Relaxed structures: Cu3PS4

One point defect at a time was put into Cu3PS4: Cu vacancy (site 2 of 2); H interstitial. The perfect cell has 32 atoms. Its lattice was held, and the atoms relaxed.

A neutral Cu vacancy (site 2 of 2) in Cu3PS4 (Pmn21), 32-atom cell, relaxed in r2SCAN:
31
Lattice="0 6.2892 6.0379 0 -6.2892 6.0379 7.2236 0 -6.0379" pbc="T T T"
S 7.214 4.278 -1.536
S 5.323 1.048 -1.28
Cu 7.22 -4.093 -0.569
Cu 5.363 -1.143 -0.554
P 3.612 2.033 -0.541
S 3.612 -4.303 1.507
S 3.612 2.129 1.491
S 1.761 -1.062 1.722
S 5.463 -1.062 1.722
S 5.56 5.228 1.736
P 0.009 -2.011 2.402
P 7.215 -2.011 2.402
Cu 5.456 -5.197 2.496
Cu 3.612 -2.228 2.472
Cu 1.827 1.119 2.465
Cu 5.396 1.119 2.465
S 0.009 -2.012 4.502
S 3.612 -2.295 4.731
S 1.905 1.057 4.744
S 5.318 1.057 4.744
S 3.612 3.954 4.657
S 1.9 -5.242 4.758
Cu 1.828 -1.107 5.522
Cu 5.396 -1.107 5.522
P 3.612 2.08 5.452
Cu 0.004 2.196 5.469
Cu 1.861 5.146 5.484
S 0 -3.996 7.741
S 0 2.293 7.741
S 1.663 -1.061 7.774
Cu 1.768 1.092 8.534

A neutral Cu vacancy (site 2 of 2) in Cu3PS4 (Pmn21), 32-atom cell, relaxed in PBEsol:
31
Lattice="0 6.2378 5.9901 0 -6.2378 5.9901 7.163 0 -5.9901" pbc="T T T"
S 7.154 4.239 -1.497
S 5.299 1.028 -1.274
Cu 7.16 -4.065 -0.569
Cu 5.312 -1.135 -0.553
P 3.581 2.022 -0.534
S 3.581 -4.261 1.521
S 3.581 2.147 1.51
S 1.767 -1.039 1.697
S 5.396 -1.039 1.698
S 5.483 5.183 1.726
Cu 3.581 -2.202 2.448
P 0.011 -1.999 2.384
P 7.152 -1.999 2.384
Cu 1.82 1.109 2.444
Cu 5.343 1.109 2.444
Cu 5.409 -5.161 2.475
S 0.009 -1.998 4.493
S 3.581 3.941 4.587
S 1.864 -5.209 4.716
S 3.581 -2.251 4.685
S 1.869 1.038 4.699
S 5.294 1.038 4.699
P 3.581 2.067 5.408
Cu 0.003 2.173 5.421
Cu 1.851 5.103 5.437
Cu 1.813 -1.093 5.484
Cu 5.35 -1.093 5.484
S 0.001 -3.99 7.672
S 1.68 -1.055 7.716
S -0.001 2.247 7.672
Cu 1.754 1.077 8.466

A neutral Cu vacancy (site 2 of 2) in Cu3PS4 (Pmn21), 32-atom cell, relaxed in r2SCAN+rVV10:
31
Lattice="0 6.2614 6.0194 0 -6.2614 6.0194 7.1872 0 -6.0194" pbc="T T T"
S 7.176 4.259 -1.526
S 5.3 1.04 -1.276
Cu 7.183 -4.079 -0.566
Cu 5.331 -1.142 -0.552
P 3.594 2.028 -0.537
S 3.594 -4.277 1.5
S 3.594 2.144 1.495
S 7.185 -3.985 1.696
S 1.753 -1.05 1.711
S 5.434 -1.05 1.711
S 5.509 5.196 1.74
P 0.005 -2.004 2.397
P 7.182 -2.004 2.397
Cu 5.424 -5.178 2.491
Cu 3.594 -2.212 2.46
Cu 1.821 1.117 2.459
Cu 5.366 1.117 2.459
S 0.011 -2.003 4.493
S 3.594 3.94 4.616
S 1.887 -5.221 4.744
S 3.594 -2.279 4.709
S 1.89 1.047 4.726
S 5.297 1.047 4.726
P 3.594 2.073 5.429
Cu 1.822 -1.102 5.515
Cu 5.365 -1.102 5.515
Cu 0.004 2.183 5.453
Cu 1.857 5.12 5.467
S 0.003 2.276 7.716
S 1.678 -1.065 7.759
Cu 1.763 1.084 8.51

A neutral H interstitial in Cu3PS4 (Pmn21), 32-atom cell, spin-polarized, relaxed in r2SCAN:
33
Lattice="0 6.2892 6.0379 0 -6.2892 6.0379 7.2236 0 -6.0379" pbc="T T T"
P 7.153 -2.104 -3.625
S 7.193 4.263 -1.545
S 5.326 1.08 -1.313
Cu 5.418 -1.087 -0.637
P 3.612 2.06 -0.616
Cu 7.172 2.219 -0.501
S 3.612 2.132 1.451
S 3.612 -4.138 1.563
S 1.578 -1.132 1.597
S 5.646 -1.132 1.597
S 7.076 2.229 1.773
S 5.478 5.261 1.754
Cu 5.464 -5.124 2.46
Cu 3.612 -1.846 2.492
Cu 3.612 4.166 2.462
Cu 2.228 0.759 2.655
Cu 4.995 0.759 2.655
H 3.612 -0.19 3.046
S 0.031 -2.026 4.493
S 1.898 -5.21 4.725
S 3.612 -2.269 4.734
S 3.612 4.009 4.725
S 1.876 1.101 4.865
S 5.348 1.101 4.865
Cu 1.806 5.202 5.401
Cu 0.052 -4.07 5.537
Cu 1.829 -1.086 5.535
Cu 5.395 -1.086 5.535
P 3.612 2.088 5.527
S 0.147 -4.06 7.811
S 1.746 -1.028 7.791
P 0.071 -2.104 8.451
Cu 1.759 1.165 8.498

A neutral H interstitial in Cu3PS4 (Pmn21), 32-atom cell, spin-polarized, relaxed in PBEsol:
33
Lattice="0 6.2378 5.9901 0 -6.2378 5.9901 7.163 0 -5.9901" pbc="T T T"
P 7.093 -2.094 -3.593
S 7.133 4.215 -1.504
S 5.303 1.06 -1.315
Cu 5.37 -1.078 -0.633
P 3.581 2.051 -0.622
Cu 7.108 2.19 -0.49
S 3.581 2.117 1.455
S 3.581 -4.096 1.576
S 1.589 -1.117 1.58
S 5.574 -1.117 1.58
S 5.417 5.232 1.735
S 6.996 2.173 1.761
Cu 5.423 -5.079 2.432
Cu 3.581 4.131 2.438
Cu 3.581 -1.836 2.469
Cu 2.174 0.784 2.623
Cu 4.989 0.784 2.623
H 3.581 -0.163 3.032
S 0.03 -2.022 4.486
S 1.86 -5.177 4.675
S 3.581 -2.212 4.681
S 3.581 3.993 4.676
S 1.836 1.076 4.822
S 5.327 1.076 4.822
Cu 1.793 5.16 5.357
Cu 0.055 -4.048 5.5
Cu 1.809 -1.082 5.494
Cu 5.354 -1.082 5.494
P 3.581 2.065 5.481
S 1.746 -1.006 7.725
S 0.167 -4.065 7.751
P 0.07 -2.094 8.387
Cu 1.74 1.159 8.423

A neutral H interstitial in Cu3PS4 (Pmn21), 32-atom cell, spin-polarized, relaxed in r2SCAN+rVV10:
33
Lattice="0 6.2614 6.0194 0 -6.2614 6.0194 7.1872 0 -6.0194" pbc="T T T"
P 7.114 -2.099 -3.612
S 7.155 4.241 -1.535
S 5.305 1.07 -1.313
Cu 5.39 -1.084 -0.633
P 3.594 2.051 -0.619
Cu 7.134 2.205 -0.494
S 3.594 2.126 1.443
S 3.594 -4.116 1.563
S 1.571 -1.127 1.59
S 5.616 -1.127 1.59
S 5.445 5.242 1.747
S 7.029 2.205 1.77
Cu 5.439 -5.1 2.451
Cu 3.594 -1.834 2.48
Cu 3.594 4.147 2.457
Cu 2.201 0.77 2.642
Cu 4.986 0.77 2.642
H 3.594 -0.174 3.039
S 0.032 -2.021 4.484
S 1.882 -5.191 4.706
S 3.594 -2.254 4.711
S 3.594 3.993 4.707
S 1.858 1.094 4.85
S 5.329 1.094 4.85
Cu 1.798 5.178 5.386
Cu 0.054 -4.056 5.525
Cu 1.822 -1.082 5.52
Cu 5.365 -1.082 5.52
P 3.594 2.076 5.51
S 0.158 -4.056 7.79
S 1.742 -1.019 7.767
P 0.073 -2.099 8.427
Cu 1.748 1.162 8.471
